Crystal record: V4FeSe4 (I4/m)

V4FeSe4 was derived from V5S4 (I4/m) by replacing 20% of the V by Fe in an ordered pattern, then replacing S by Se.

Structure relaxed by r2SCAN in the program VASP. Relaxed separately: PBEsol (VASP).

Computing times, on virtual CPUs of a shared Intel Xeon server
Method | k-points | One run
r2SCAN (VASP) | 11×11×11 | not given
PBEsol (VASP) | 11×11×11 | not given
PBEsol+DMFT (w2dynamics) | 10×10×10 | 13 min on 16 CPUs
One run is the wall time to compute the 9-atom cell from scratch, at fixed geometry with those k-points, plus any analysis of its bands, orbitals and charges, which differs between methods. DMFT's k-points and times are for primitive cells, which can have fewer atoms, and one run covers its bands and all the iterations of its loop.

r2SCAN tends to overstate a metal's moments. The density of states is a broadened average over interpolated bands, and can be 20% or more from the value at the Fermi level itself. The spins were started parallel, and another order may lie lower.

Formation energy (eV/atom): PBEsol gives −0.607
Spin moment per atom (μB): PBEsol gives 0.16
Volume per atom (Å³): PBEsol gives 15.72
Density of states at E_F (states/eV per atom): PBEsol gives 0.71

Dynamical mean-field theory (PBEsol+DMFT in w2dynamics; U = 7.2 eV and J = 0.82 eV on Fe d; U = 5.8 eV and J = 0.64 eV on V d; a static U of 3 eV on Se p) describes the paramagnet at 600 K. Such results depend on U and J, and some true Mott insulators stay metals. The paramagnet is a metal whose carriers scatter off the localised d electrons of Fe, so no mass enhancement is given. It has unscreened d moments of up to 1.8 μB.

{"space_group": "I4/m (No. 87)", "abc_angstrom": [9.1, 9.1, 3.68], "angles": [90, 90, 90], "sites": [["Se", "8h", 0.0729, 0.2737, 0], ["Fe", "2a", 0, 0, 0], ["V", "8h", 0.3277, 0.4026, 0]]}